MoWV4 (F-43m)

This crystal was derived from WCr2 (Fd-3m) by replacing Cr by V, then replacing 50% of the W by Mn in an ordered pattern, then replacing Mn by Mo.

The geometry is from r2SCAN (our DFT code, 500 eV cutoff) under symmetry constraints. Single-point runs followed with LDA+SOC (VASP). Values from the hybrid HSE06 (our DFT code) and PBEsol (our DFT code) follow a separate relaxation.

Computing times, on virtual CPUs of a shared AMD EPYC server
Method | k-points | One run
r2SCAN (our DFT code) | 10×10×10 | 32 s on 1 CPU
r2SCAN (VASP) | 10×10×10 | not given
PBEsol (our DFT code) | 10×10×10 | 42 s on 1 CPU
LDA+SOC (VASP) | 10×10×10 | not given
TPSS (VASP) | 10×10×10 | not given
OFR2 (VASP) | 10×10×10 | not given
HISS (our DFT code) | 8×8×8 | 40 s on 6 CPUs
HSE06 (our DFT code) | 8×8×8 | 38 s on 6 CPUs
One run is the wall time to compute the 6-atom cell from scratch, at fixed geometry with those k-points, plus any analysis of its bands, orbitals and charges, which differs between methods.

HSE06 tends to make a metal's bands too wide and its moments too large, so a GGA is often nearer to measurement. The density of states is a broadened average over interpolated bands, and can be 20% or more from the value at the Fermi level itself.

Cubic, F-43m (No. 216), with a = 6.969 Å
V 16e (0.125, 0.125, 0.875)
W 4c (1/4, 1/4, 1/4)
Mo 4b (0, 0, 1/2)

At 0 K, r2SCAN finds no imaginary vibration at the zone centre.

Property | Method and value
Formation energy (eV/atom) | r2SCAN gives −0.024, HSE06 gives −0.058, PBEsol gives −0.020
Volume per atom (Å³) | r2SCAN gives 14.10, HSE06 gives 13.90, PBEsol gives 13.84
Bulk modulus (GPa) | HSE06 gives 252, PBEsol gives 240
Density of states at E_F (states/eV per atom) | r2SCAN gives 0.53, HSE06 gives 0.39, PBEsol gives 0.58, LDA+SOC gives 0.63
Shear modulus (GPa) | HSE06 gives 94, PBEsol gives 91
Debye temperature from elasticity (K) | HSE06 gives 434, PBEsol gives 426
Highest phonon at Γ (cm⁻¹) | r2SCAN gives 452, HSE06 gives 462, PBEsol gives 454

It has no band gap in r2SCAN, and the states at the Fermi level are mainly V d. It has none in HISS or HSE06 either. The machine-learned potential MACE-MPA-0 disagrees on the highest TO phonon at Γ, giving 228 cm⁻¹.